Computed properties of Zr2Ti2Co3RuSi4 (Pm)

This crystal was modelled from ZrTiRu2Si2 (Pmn21; itself made from TiRuSi by substitution) by replacing 75% of the Ru by Co in an ordered pattern.

Structure relaxed by PBEsol in the program Quantum ESPRESSO. Also run on that structure: r2SCAN (VASP). Relaxed separately: the machine-learned potential PET-OMat-S.

Computing times, on virtual CPUs of a shared server
Method | k-points | One run
PBEsol (Quantum ESPRESSO) | 7×5×4 | 4.2 min on 8 CPUs
r2SCAN (VASP) | 7×5×4 | not given
PET-OMat-S | n/a | under 1 s on 1 CPU
One run is the wall time to compute the 12-atom cell from scratch, at fixed geometry with those k-points, plus any analysis of its bands, orbitals and charges, which differs between methods.

The density of states is a broadened average over interpolated bands, and can be 20% or more from the value at the Fermi level itself. The properties listed below are for a state with no moment on Co.

Method | Formation energy (eV/atom) | Volume per atom (Å³) | Bulk modulus (GPa) | Density of states within 0.4 eV of E_F (states/eV per atom)
PBEsol | −0.873 | 13.94 | n/a | 0.71
PET-OMat-S | −0.826 | 14.37 | 171 | n/a
r2SCAN | n/a | n/a | n/a | 0.65

It has no band gap in PBEsol.

At 0 K, PET-OMat-S finds no imaginary vibration in a supercell of 48 atoms. Its PBEsol energy of mixing from ZrTiRu2Si2 and ZrTiCo2Si2 in the Pmn21 structure is +9 meV/atom.

The crystal is monoclinic (Pm). Its primitive cell in extended XYZ format, in Å:
12
Lattice="3.8078 0 0 0 6.2913 0.0004 0 0.0004 6.9817" pbc="T T T"
Si 0 3.368 4.253
Si 1.904 6.107 2.772
Si 0 0.136 6.142
Si 1.904 2.958 0.767
Ti 1.904 4.654 5.585
Ti 0 1.629 2.164
Zr 0 4.773 1.363
Zr 1.904 1.543 4.805
Co 0 5.628 3.976
Co 1.904 3.816 3.057
Co 0 2.511 6.52
Ru 1.904 0.626 0.489